Relaxed structures: Fe2Al3Si

In Fe2Al3Si, one Al atom in 12 was replaced by Cu, As or Tl. All runs used one cell of 24 atoms, in which the atoms and the lattice relaxed.

Cu substituting for Al in Fe2Al3Si (Fd-3m), 1 in 12, relaxed in r2SCAN:
{"group": "Imm2", "cell": {"a": 7.488, "b": 7.539, "c": 10.633}, "sites": [["Al", "2a", 0, 0, 0.2033], ["Al", "2a", 0, 0, 0.7982], ["Al", "2b", 0, 0.5, 0.9525], ["Al", "8e", 0.1981, 0.3021, 0.7483], ["Al", "8e", 0.2068, 0.1977, 0.0013], ["Cu", "2b", 0, 0.5, 0.556], ["Fe", "4c", 0.1776, 0, 0.4102], ["Fe", "4c", 0.1786, 0.5, 0.3363], ["Fe", "4d", 0, 0.1706, 0.5869], ["Fe", "4d", 0, 0.3205, 0.1605], ["Si", "4c", 0.2493, 0.5, 0.125], ["Si", "4d", 0, 0.2544, 0.3768]]}

Cu substituting for Al in Fe2Al3Si (Fd-3m), 1 in 12, relaxed in PBEsol:
{"group": "Imm2", "cell": {"a": 7.482, "b": 7.534, "c": 10.629}, "sites": [["Al", "2a", 0, 0, 0.2026], ["Al", "2a", 0, 0, 0.7996], ["Al", "2b", 0, 0.5, 0.9514], ["Al", "8e", 0.1965, 0.3035, 0.748], ["Al", "8e", 0.206, 0.1961, 0.0013], ["Cu", "2b", 0, 0.5, 0.5567], ["Fe", "4c", 0.1781, 0, 0.4101], ["Fe", "4c", 0.1789, 0.5, 0.3364], ["Fe", "4d", 0, 0.1704, 0.5872], ["Fe", "4d", 0, 0.3199, 0.1604], ["Si", "4c", 0.2489, 0.5, 0.1249], ["Si", "4d", 0, 0.2548, 0.3772]]}

Cu substituting for Al in Fe2Al3Si (Fd-3m), 1 in 12, relaxed in r2SCAN+rVV10:
{"group": "Imm2", "cell": {"a": 7.475, "b": 7.526, "c": 10.615}, "sites": [["Al", "2a", 0, 0, 0.2031], ["Al", "2a", 0, 0, 0.7985], ["Al", "2b", 0, 0.5, 0.9522], ["Al", "8e", 0.1978, 0.3024, 0.7483], ["Al", "8e", 0.2065, 0.1974, 0.0013], ["Cu", "2b", 0, 0.5, 0.5562], ["Fe", "4c", 0.1775, 0, 0.4103], ["Fe", "4c", 0.1785, 0.5, 0.3363], ["Fe", "4d", 0, 0.1706, 0.5869], ["Fe", "4d", 0, 0.3206, 0.1606], ["Si", "4c", 0.2493, 0.5, 0.125], ["Si", "4d", 0, 0.2544, 0.3768]]}

Cu substituting for Al in Fe2Al3Si (Fd-3m), 1 in 12, relaxed in HSE06:
{"group": "Imm2", "cell": {"a": 7.456, "b": 7.532, "c": 10.589}, "sites": [["Al", "2a", 0, 0, 0.2032], ["Al", "2a", 0, 0, 0.7988], ["Al", "2b", 0, 0.5, 0.9519], ["Al", "8e", 0.1981, 0.3016, 0.7486], ["Al", "8e", 0.2058, 0.1981, 0.001], ["Cu", "2b", 0, 0.5, 0.5577], ["Fe", "4c", 0.177, 0, 0.4097], ["Fe", "4c", 0.1793, 0.5, 0.3359], ["Fe", "4d", 0, 0.1708, 0.5864], ["Fe", "4d", 0, 0.3214, 0.1607], ["Si", "4c", 0.2495, 0, 0.6251], ["Si", "4d", 0, 0.2548, 0.3771]]}

Cu substituting for Al in Fe2Al3Si (Fd-3m), 1 in 12, relaxed in HISS:
{"group": "Imm2", "cell": {"a": 7.421, "b": 7.496, "c": 10.542}, "sites": [["Al", "2a", 0, 0, 0.2036], ["Al", "2a", 0, 0, 0.7985], ["Al", "2b", 0, 0.5, 0.9524], ["Al", "8e", 0.1986, 0.301, 0.7488], ["Al", "8e", 0.2059, 0.1986, 0.001], ["Cu", "2b", 0, 0.5, 0.5563], ["Fe", "4c", 0.1764, 0, 0.4098], ["Fe", "4c", 0.1789, 0.5, 0.3354], ["Fe", "4d", 0, 0.1707, 0.5861], ["Fe", "4d", 0, 0.3222, 0.1612], ["Si", "4c", 0.2491, 0, 0.625], ["Si", "4d", 0, 0.2548, 0.3774]]}

As substituting for Al in Fe2Al3Si (Fd-3m), 1 in 12, relaxed in r2SCAN:
{"group": "Imm2", "cell": {"a": 7.526, "b": 7.557, "c": 10.737}, "sites": [["Al", "2a", 0, 0, 0.1994], ["Al", "2a", 0, 0, 0.7971], ["Al", "2b", 0, 0.5, 0.453], ["Al", "8e", 0.2056, 0.2961, 0.2532], ["Al", "8e", 0.206, 0.2, 0.9998], ["As", "2b", 0, 0.5, 0.0353], ["Fe", "4c", 0.1795, 0.5, 0.6601], ["Fe", "4c", 0.1884, 0, 0.591], ["Fe", "4d", 0, 0.1805, 0.411], ["Fe", "4d", 0, 0.3238, 0.8441], ["Si", "4c", 0.241, 0, 0.3694], ["Si", "4d", 0, 0.248, 0.6259]]}

As substituting for Al in Fe2Al3Si (Fd-3m), 1 in 12, relaxed in PBEsol:
{"group": "Imm2", "cell": {"a": 7.508, "b": 7.55, "c": 10.73}, "sites": [["Al", "2a", 0, 0, 0.1977], ["Al", "2a", 0, 0, 0.7989], ["Al", "2b", 0, 0.5, 0.4518], ["Al", "8e", 0.2028, 0.2985, 0.2529], ["Al", "8e", 0.2037, 0.198, 0.9998], ["As", "2b", 0, 0.5, 0.037], ["Fe", "4c", 0.1796, 0.5, 0.6601], ["Fe", "4c", 0.1896, 0, 0.5907], ["Fe", "4d", 0, 0.1806, 0.4112], ["Fe", "4d", 0, 0.3234, 0.8441], ["Si", "4c", 0.2415, 0, 0.3695], ["Si", "4d", 0, 0.2473, 0.6263]]}

As substituting for Al in Fe2Al3Si (Fd-3m), 1 in 12, relaxed in r2SCAN+rVV10:
{"group": "Imm2", "cell": {"a": 7.512, "b": 7.545, "c": 10.718}, "sites": [["Al", "2a", 0, 0, 0.1991], ["Al", "2a", 0, 0, 0.7974], ["Al", "2b", 0, 0.5, 0.4527], ["Al", "8e", 0.2052, 0.2965, 0.2532], ["Al", "8e", 0.2057, 0.1997, 0.9998], ["As", "2b", 0, 0.5, 0.0355], ["Fe", "4c", 0.1793, 0.5, 0.6602], ["Fe", "4c", 0.1884, 0, 0.5909], ["Fe", "4d", 0, 0.1804, 0.4111], ["Fe", "4d", 0, 0.3239, 0.8441], ["Si", "4c", 0.2411, 0, 0.3694], ["Si", "4d", 0, 0.2479, 0.6259]]}

As substituting for Al in Fe2Al3Si (Fd-3m), 1 in 12, relaxed in HSE06:
{"group": "Imm2", "cell": {"a": 7.505, "b": 7.533, "c": 10.683}, "sites": [["Al", "2a", 0, 0, 0.1969], ["Al", "2a", 0, 0, 0.7983], ["Al", "2b", 0, 0.5, 0.4522], ["Al", "8e", 0.2046, 0.297, 0.2531], ["Al", "8e", 0.206, 0.2006, 0.9996], ["As", "2b", 0, 0.5, 0.0356], ["Fe", "4c", 0.1796, 0.5, 0.6606], ["Fe", "4c", 0.186, 0, 0.5913], ["Fe", "4d", 0, 0.1808, 0.4118], ["Fe", "4d", 0, 0.3256, 0.8444], ["Si", "4c", 0.24, 0, 0.369], ["Si", "4d", 0, 0.248, 0.6262]]}

As substituting for Al in Fe2Al3Si (Fd-3m), 1 in 12, relaxed in HISS:
{"group": "Imm2", "cell": {"a": 7.476, "b": 7.492, "c": 10.632}, "sites": [["Al", "2a", 0, 0, 0.1969], ["Al", "2a", 0, 0, 0.7983], ["Al", "2b", 0, 0.5, 0.452], ["Al", "8e", 0.2053, 0.2971, 0.2533], ["Al", "8e", 0.2062, 0.2013, 0.9993], ["As", "2b", 0, 0.5, 0.035], ["Fe", "4c", 0.1793, 0.5, 0.6611], ["Fe", "4c", 0.1844, 0, 0.5911], ["Fe", "4d", 0, 0.1801, 0.4124], ["Fe", "4d", 0, 0.3267, 0.8439], ["Si", "4c", 0.2402, 0, 0.369], ["Si", "4d", 0, 0.2476, 0.6262]]}

Tl substituting for Al in Fe2Al3Si (Fd-3m), 1 in 12, relaxed in r2SCAN:
{"group": "Imm2", "cell": {"a": 7.568, "b": 7.686, "c": 10.699}, "sites": [["Al", "2a", 0, 0, 0.2022], ["Al", "2a", 0, 0, 0.7969], ["Al", "2b", 0, 0.5, 0.9495], ["Al", "8e", 0.1991, 0.2087, 0.997], ["Al", "8e", 0.2081, 0.289, 0.7511], ["Fe", "4c", 0.1778, 0.5, 0.3391], ["Fe", "4c", 0.1795, 0, 0.4081], ["Fe", "4d", 0, 0.1678, 0.5882], ["Fe", "4d", 0, 0.3218, 0.1599], ["Si", "4c", 0.2482, 0.5, 0.1241], ["Si", "4d", 0, 0.2469, 0.3732], ["Tl", "2b", 0, 0.5, 0.5741]]}

Tl substituting for Al in Fe2Al3Si (Fd-3m), 1 in 12, relaxed in PBEsol:
{"group": "Imm2", "cell": {"a": 7.56, "b": 7.67, "c": 10.694}, "sites": [["Al", "2a", 0, 0, 0.2006], ["Al", "2a", 0, 0, 0.7983], ["Al", "2b", 0, 0.5, 0.9473], ["Al", "8e", 0.1977, 0.2063, 0.9972], ["Al", "8e", 0.2063, 0.2906, 0.7512], ["Fe", "4c", 0.1782, 0.5, 0.3394], ["Fe", "4c", 0.1801, 0, 0.408], ["Fe", "4d", 0, 0.1678, 0.5886], ["Fe", "4d", 0, 0.3209, 0.1598], ["Si", "4c", 0.2476, 0.5, 0.1241], ["Si", "4d", 0, 0.2469, 0.3734], ["Tl", "2b", 0, 0.5, 0.5734]]}

Tl substituting for Al in Fe2Al3Si (Fd-3m), 1 in 12, relaxed in r2SCAN+rVV10:
{"group": "Imm2", "cell": {"a": 7.554, "b": 7.671, "c": 10.679}, "sites": [["Al", "2a", 0, 0, 0.2018], ["Al", "2a", 0, 0, 0.7972], ["Al", "2b", 0, 0.5, 0.9491], ["Al", "8e", 0.1989, 0.2082, 0.9971], ["Al", "8e", 0.2076, 0.2894, 0.7511], ["Fe", "4c", 0.1776, 0.5, 0.3392], ["Fe", "4c", 0.1795, 0, 0.4081], ["Fe", "4d", 0, 0.1678, 0.5881], ["Fe", "4d", 0, 0.3219, 0.16], ["Si", "4c", 0.2482, 0.5, 0.1241], ["Si", "4d", 0, 0.2469, 0.3732], ["Tl", "2b", 0, 0.5, 0.5738]]}

Tl substituting for Al in Fe2Al3Si (Fd-3m), 1 in 12, relaxed in HSE06:
{"group": "Imm2", "cell": {"a": 7.528, "b": 7.662, "c": 10.662}, "sites": [["Al", "2a", 0, 0, 0.2016], ["Al", "2a", 0, 0, 0.7978], ["Al", "2b", 0, 0.5, 0.9483], ["Al", "8e", 0.198, 0.2077, 0.9971], ["Al", "8e", 0.207, 0.2898, 0.7515], ["Fe", "4c", 0.1776, 0.5, 0.3384], ["Fe", "4c", 0.1785, 0, 0.4084], ["Fe", "4d", 0, 0.1682, 0.5886], ["Fe", "4d", 0, 0.3224, 0.1602], ["Si", "4c", 0.2489, 0.5, 0.1238], ["Si", "4d", 0, 0.2468, 0.3733], ["Tl", "2b", 0, 0.5, 0.5725]]}

Tl substituting for Al in Fe2Al3Si (Fd-3m), 1 in 12, relaxed in HISS:
{"group": "Imm2", "cell": {"a": 7.486, "b": 7.63, "c": 10.612}, "sites": [["Al", "2a", 0, 0, 0.2019], ["Al", "2a", 0, 0, 0.7982], ["Al", "2b", 0, 0.5, 0.0513], ["Al", "8e", 0.198, 0.2083, 0.0029], ["Al", "8e", 0.207, 0.2899, 0.2484], ["Fe", "4c", 0.177, 0.5, 0.6619], ["Fe", "4c", 0.1774, 0, 0.5913], ["Fe", "4d", 0, 0.1679, 0.4116], ["Fe", "4d", 0, 0.3232, 0.8394], ["Si", "4c", 0.2492, 0.5, 0.8762], ["Si", "4d", 0, 0.2464, 0.6267], ["Tl", "2b", 0, 0.5, 0.4287]]}
